Relaxed structures: TaS2

Superlattices of TaS2 and TaSe2 were built with (0001) interfaces. Each has n planes of S and then n of Se, and n was varied. Each stands free: its atoms and lattice relaxed, so the two kinds of layer share one in-plane lattice. The two pure crystals are given unstrained, in the same structure.

TaSeS (R3m), 2 + 2 superlattice, relaxed in PBE+D3(BJ) (VASP):
{"group": "R3m", "cell": {"a": 3.379, "c": 36.054}, "sites": [["S", "3a", 0, 0, 0.538], ["S", "3a", 0, 0, 0.7954], ["Se", "3a", 0, 0, 0.3729], ["Se", "3a", 0, 0, 0.6274], ["Ta", "3a", 0, 0, 0.087], ["Ta", "3a", 0, 0, 0.9133]]}

TaSeS (R3m), 4 + 4 superlattice, relaxed in PBE+D3(BJ) (VASP):
{"group": "R3m", "cell": {"a": 3.375, "c": 71.938}, "sites": [["S", "3a", 0, 0, 0.2706], ["S", "3a", 0, 0, 0.3133], ["S", "3a", 0, 0, 0.6838], ["S", "3a", 0, 0, 0.8993], ["Se", "3a", 0, 0, 0.1879], ["Se", "3a", 0, 0, 0.3952], ["Se", "3a", 0, 0, 0.7683], ["Se", "3a", 0, 0, 0.8153], ["Ta", "3a", 0, 0, 0.0381], ["Ta", "3a", 0, 0, 0.4585], ["Ta", "3a", 0, 0, 0.545], ["Ta", "3a", 0, 0, 0.9587]]}
